Relaxed structures: Rb2O

In Rb2O, every Rb atom was replaced by Na, K or Cs. Each began in the structure of Rb2O, and the atoms and the lattice relaxed within its symmetry.

Rb2O (Fm-3m), relaxed in LDA (GPAW):
{"group": "Fm-3m", "cell": {"a": 6.552}, "sites": [["O", "4b", 0, 0, 0.5], ["Rb", "8c", 0.25, 0.25, 0.25]]}

Na2O (Fm-3m), relaxed in LDA (GPAW):
{"group": "Fm-3m", "cell": {"a": 5.419}, "sites": [["Na", "8c", 0.25, 0.25, 0.25], ["O", "4b", 0, 0, 0.5]]}

Cs2O (Fm-3m), unstable to distortion according to a learned potential, relaxed in LDA (GPAW):
{"group": "Fm-3m", "cell": {"a": 6.947}, "sites": [["Cs", "8c", 0.25, 0.25, 0.25], ["O", "4b", 0, 0, 0.5]]}

Cs2O (Fm-3m), held on the lattice of Rb2O, relaxed in LDA (GPAW):
{"group": "Fm-3m", "cell": {"a": 6.552}, "sites": [["Cs", "8c", 0.25, 0.25, 0.25], ["O", "4b", 0, 0, 0.5]]}
